Relaxed structures: Pb2SnZnTe4

Hydrostatic pressure was applied to Pb2SnZnTe4. The atoms and the lattice relaxed at each pressure.

Pb2SnZnTe4 (P4/mmm), at 2 GPa, relaxed in r2SCAN (VASP):
{"group": "P4/mmm", "cell": {"a": 4.438, "c": 12.388}, "sites": [["Pb", "2g", 0, 0, 0.2554], ["Sn", "1c", 0.5, 0.5, 0], ["Te", "1a", 0, 0, 0], ["Te", "1b", 0, 0, 0.5], ["Te", "2h", 0.5, 0.5, 0.2681], ["Zn", "1d", 0.5, 0.5, 0.5]]}

Pb2SnZnTe4 (P4/mmm), at 2 GPa, relaxed in PBEsol (GPAW):
{"group": "P4/mmm", "cell": {"a": 4.357, "c": 12.26}, "sites": [["Pb", "2g", 0, 0, 0.2544], ["Sn", "1c", 0.5, 0.5, 0], ["Te", "1a", 0, 0, 0], ["Te", "1b", 0, 0, 0.5], ["Te", "2h", 0.5, 0.5, 0.264], ["Zn", "1d", 0.5, 0.5, 0.5]]}

Pb2SnZnTe4 (P4/mmm), at 4 GPa, relaxed in r2SCAN (VASP):
{"group": "P4/mmm", "cell": {"a": 4.379, "c": 12.272}, "sites": [["Pb", "2g", 0, 0, 0.2548], ["Sn", "1c", 0.5, 0.5, 0], ["Te", "1a", 0, 0, 0], ["Te", "1b", 0, 0, 0.5], ["Te", "2h", 0.5, 0.5, 0.2659], ["Zn", "1d", 0.5, 0.5, 0.5]]}

Pb2SnZnTe4 (P4/mmm), at 4 GPa, relaxed in PBEsol (GPAW):
{"group": "P4/mmm", "cell": {"a": 4.307, "c": 12.132}, "sites": [["Pb", "2g", 0, 0, 0.2539], ["Sn", "1c", 0.5, 0.5, 0], ["Te", "1a", 0, 0, 0], ["Te", "1b", 0, 0, 0.5], ["Te", "2h", 0.5, 0.5, 0.2636], ["Zn", "1d", 0.5, 0.5, 0.5]]}

Pb2SnZnTe4 (P4/mmm), at 6 GPa, relaxed in r2SCAN (VASP):
{"group": "P4/mmm", "cell": {"a": 4.328, "c": 12.167}, "sites": [["Pb", "2g", 0, 0, 0.2544], ["Sn", "1c", 0.5, 0.5, 0], ["Te", "1a", 0, 0, 0], ["Te", "1b", 0, 0, 0.5], ["Te", "2h", 0.5, 0.5, 0.2643], ["Zn", "1d", 0.5, 0.5, 0.5]]}

Pb2SnZnTe4 (P4/mmm), at 6 GPa, relaxed in PBEsol (GPAW):
{"group": "P4/mmm", "cell": {"a": 4.266, "c": 12.018}, "sites": [["Pb", "2g", 0, 0, 0.2536], ["Sn", "1c", 0.5, 0.5, 0], ["Te", "1a", 0, 0, 0], ["Te", "1b", 0, 0, 0.5], ["Te", "2h", 0.5, 0.5, 0.2636], ["Zn", "1d", 0.5, 0.5, 0.5]]}

Pb2SnZnTe4 (P4/mmm), at 8 GPa, relaxed in r2SCAN (VASP):
{"group": "P4/mmm", "cell": {"a": 4.286, "c": 12.066}, "sites": [["Pb", "2g", 0, 0, 0.254], ["Sn", "1c", 0.5, 0.5, 0], ["Te", "1a", 0, 0, 0], ["Te", "1b", 0, 0, 0.5], ["Te", "2h", 0.5, 0.5, 0.2636], ["Zn", "1d", 0.5, 0.5, 0.5]]}

Pb2SnZnTe4 (P4/mmm), at 8 GPa, relaxed in PBEsol (GPAW):
{"group": "P4/mmm", "cell": {"a": 4.229, "c": 11.913}, "sites": [["Pb", "2g", 0, 0, 0.2532], ["Sn", "1c", 0.5, 0.5, 0], ["Te", "1a", 0, 0, 0], ["Te", "1b", 0, 0, 0.5], ["Te", "2h", 0.5, 0.5, 0.2637], ["Zn", "1d", 0.5, 0.5, 0.5]]}
